ZrFeCo4 (F-43m)

This crystal was built from HfFeCo4 (F-43m) by replacing Hf by Zr.

PBEsol: plane-wave DFT, gave the structure
HSE06: hybrid DFT, at the PBEsol geometry
PET-OMat-S: machine-learned potential, relaxed for itself
r2SCAN: meta-GGA DFT, relaxed for itself

Computing times, on virtual CPUs of a shared AMD EPYC server
Method | k-points | One run
PBEsol | 10×10×10 | 58 s on 1 CPU
r2SCAN | 10×10×10 | 48 s on 1 CPU
HSE06 | 8×8×8 | 2 min on 8 CPUs
HISS | 8×8×8 | 89 s on 8 CPUs
PET-OMat-S | n/a | 1 s on 1 CPU
PBEsol+DMFT (w2dynamics) | 16×16×16 | not given
One run is the wall time to compute the 6-atom cell from scratch, at fixed geometry with those k-points, plus any analysis of its bands, orbitals and charges, which differs between methods. DMFT's k-points and times are for primitive cells, which can have fewer atoms, and one run covers its bands and all the iterations of its loop.

HSE06 tends to make a metal's bands too wide and its moments too large, so a GGA is often nearer to measurement. The density of states is a broadened average over interpolated bands, and can be 20% or more from the value at the Fermi level itself. The spins were started parallel, and another order may lie lower.

The crystal is cubic, F-43m (No. 216), with a = 6.647 Å. Its sites are Fe 4c (1/4, 1/4, 1/4); Co 16e (0.124, 0.124, 0.624); Zr 4a (0, 0, 0).

Property | Method and value
Formation energy (eV/atom) | PBEsol gives −0.181, PET-OMat-S gives −0.173, r2SCAN gives −0.173
Spin moment per atom (μB) | PBEsol gives 1.25, HSE06 gives 1.47, r2SCAN gives 1.44
Volume per atom (Å³) | PBEsol gives 12.24, PET-OMat-S gives 12.90, r2SCAN gives 12.74
Bulk modulus (GPa) | PET-OMat-S gives 154
Density of states at E_F (states/eV per atom) | PBEsol gives 1.07, HSE06 gives 0.34, r2SCAN gives 0.74

It has no band gap in PBEsol, and the states at the Fermi level are mainly Co d. It has none in HSE06 or HISS either. Dynamical mean-field theory (PBEsol+DMFT in w2dynamics; U = 7.3 eV and J = 0.88 eV on Co d; U = 6.6 eV and J = 0.82 eV on Fe d) describes the paramagnet at 600 K. Such results depend on U and J. The paramagnet is a bad metal, in which d electrons of Fe scatter too strongly to form quasiparticles, so it has no mass enhancement. It has unscreened d moments of up to 2.6 μB.

At 0 K, PET-OMat-S finds no imaginary vibration in a supercell of 48 atoms.